Relaxed structures: ZrNbCN

Films of ZrNbCN with (11-20) faces were cut to different thicknesses. Each has the bulk's composition, and bare surfaces. The in-plane lattice was held at the bulk's, and all atoms relaxed.

The (11-20) surface of ZrNbCN (P3m1), 4.7 Å film, relaxed in PBEsol (Quantum ESPRESSO):
12
Lattice="5.4096 0 0 0 5.4016 0 0 0 16.1198" pbc="T T F"
Zr 1.401 4.272 6.513
N 2.723 2.698 6.635
C 5.357 2.695 6.556
Nb 4.037 1.185 6.684
Zr 1.336 1.707 8.06
Nb 4.119 3.684 8.06
N 2.705 5.342 8.06
C 5.376 5.379 8.06
Nb 4.037 1.185 9.436
N 2.723 2.698 9.485
C 5.357 2.695 9.564
Zr 1.401 4.272 9.607

The (11-20) surface of ZrNbCN (P3m1), 6.2 Å film, relaxed in PBEsol (Quantum ESPRESSO):
16
Lattice="5.4096 0 0 0 5.4016 0 0 0 17.6798" pbc="T T F"
Zr 1.373 4.256 6.462
C 5.369 2.699 6.602
Nb 4.059 1.153 6.711
N 2.731 2.734 6.697
N 2.728 5.38 7.973
C 5.36 5.393 7.969
Zr 1.344 1.731 8.059
Nb 4.085 3.662 8.065
Nb 4.085 0.961 9.615
Zr 1.344 4.432 9.621
N 2.728 2.679 9.707
C 5.36 2.692 9.711
N 2.731 0.033 10.983
Nb 4.059 3.854 10.968
C 5.369 5.4 11.078
Zr 1.373 1.556 11.218

The (11-20) surface of ZrNbCN (P3m1), 7.8 Å film, relaxed in PBEsol (Quantum ESPRESSO):
20
Lattice="5.4096 0 0 0 5.4016 0 0 0 19.2397" pbc="T T F"
Zr 1.372 4.255 6.451
C 5.355 2.707 6.577
Nb 4.041 1.141 6.703
N 2.731 2.726 6.687
Zr 1.327 1.749 8.033
N 2.742 5.398 8.036
C 5.376 5.387 7.976
Nb 4.101 3.643 8.081
Nb 4.086 0.917 9.62
N 2.745 2.711 9.62
C 5.352 2.701 9.62
Zr 1.348 4.48 9.62
Zr 1.327 1.749 11.206
Nb 4.101 3.643 11.159
N 2.742 5.398 11.203
C 5.376 5.387 11.264
Nb 4.041 1.141 12.537
N 2.731 2.726 12.552
C 5.355 2.707 12.662
Zr 1.372 4.255 12.789

The (11-20) surface of ZrNbCN (P3m1), 9.4 Å film, relaxed in PBEsol (Quantum ESPRESSO):
24
Lattice="5.4096 0 0 0 5.4016 0 0 0 20.7996" pbc="T T F"
Zr 1.369 4.254 6.447
C 5.354 2.708 6.579
Nb 4.041 1.14 6.704
N 2.728 2.731 6.69
Zr 1.33 1.753 8.032
N 2.743 5.392 8.022
C 5.365 5.389 7.975
Nb 4.096 3.632 8.083
Nb 4.092 0.916 9.623
C 5.365 2.7 9.632
Zr 1.336 4.483 9.587
N 2.753 2.714 9.662
N 2.753 0.013 11.138
Zr 1.336 1.782 11.212
Nb 4.092 3.617 11.176
C 5.365 5.401 11.167
Nb 4.096 0.931 12.717
N 2.743 2.691 12.778
C 5.365 2.688 12.824
Zr 1.33 4.453 12.767
N 2.728 0.03 14.11
Nb 4.041 3.841 14.096
C 5.354 0.007 14.221
Zr 1.369 1.553 14.353
